Monoclinic Cd2Ge3O8 from first principles

Cd2Ge3O8 was modelled from Zn2Ge3O8 (C2/m) by replacing Zn by Cd.

How was it computed?
The geometry is from r2SCAN (VASP, 520 eV cutoff) under symmetry constraints. Values from the hybrid HSE06 (VASP) and PBEsol (VASP) follow a separate relaxation.

Computing times, on virtual CPUs of a shared Intel Xeon server
Method | k-points | One run
r2SCAN (VASP) | 5×5×5 | not given
r2SCAN (GPAW) | 5×5×5 | 6 min on 8 CPUs
PBEsol (VASP) | 5×5×5 | not given
mBJ (VASP) | 5×5×5 | not given
OFR2 (VASP) | 5×5×5 | not given
HSE06 (VASP) | 3×3×3 | not given
DD-RSH-CAM (VASP) | 3×3×3 | not given
One run is the wall time to compute the 13-atom cell from scratch, at fixed geometry with those k-points, plus any analysis of its bands, orbitals and charges, which differs between methods. One run of DD-RSH-CAM (VASP) leaves out the run for its permittivity. Semilocal runs correct the energies, forces and stresses of HSE06 (VASP) for a coarse k-mesh, and a single run's time leaves them out.

The HSE06 k-mesh is coarse, which can put its gap about 0.05 eV off.

Where are the atoms?
The crystal is monoclinic (C2/m). Its primitive cell in fractional coordinates:
a, b, c = 6.186, 6.186, 4.948 Å; α, β, γ = 107.05°, 107.05°, 56.5°
O 0.0973 0.0973 0.4019
O 0.9027 0.9027 0.5981
O 0.3949 0.3949 0.5467
O 0.6051 0.6051 0.4533
O 0.8795 0.3217 0.8883
O 0.1205 0.6783 0.1117
O 0.6783 0.1205 0.1117
O 0.3217 0.8795 0.8883
Cd 0.2787 0.2787 0.8391
Cd 0.7213 0.7213 0.1609
Ge 0 0 0
Ge 0.7373 0.2627 0.5
Ge 0.2627 0.7373 0.5

Cd has 6 O at 2.22 to 2.41 Å; Ge has 6 O at 1.86 to 2.02 Å.

What does the calculation predict?
Property | r2SCAN | HSE06 | PBEsol
Band gap (eV) | 2.37 | 3.59 | 1.69
Formation energy (eV/atom) | −1.719 | −1.593 | −1.614
Volume per atom (Å³) | 11.45 | 11.41 | 11.46
Mean static permittivity | n/a | n/a | 11.2
Bulk modulus (GPa) | n/a | n/a | 155
Harmonic-mean electron mass (m_e) | 0.257 | n/a | 0.232

In r2SCAN the gap is indirect; the valence edge is mainly O p; the conduction edge is mainly O s, Ge s and Cd s. The hybrid DD-RSH-CAM in the program VASP disagrees on the band gap, giving 4.93 eV.

What is known of its stability?
At 0 K, PBEsol finds no imaginary vibration at the zone centre.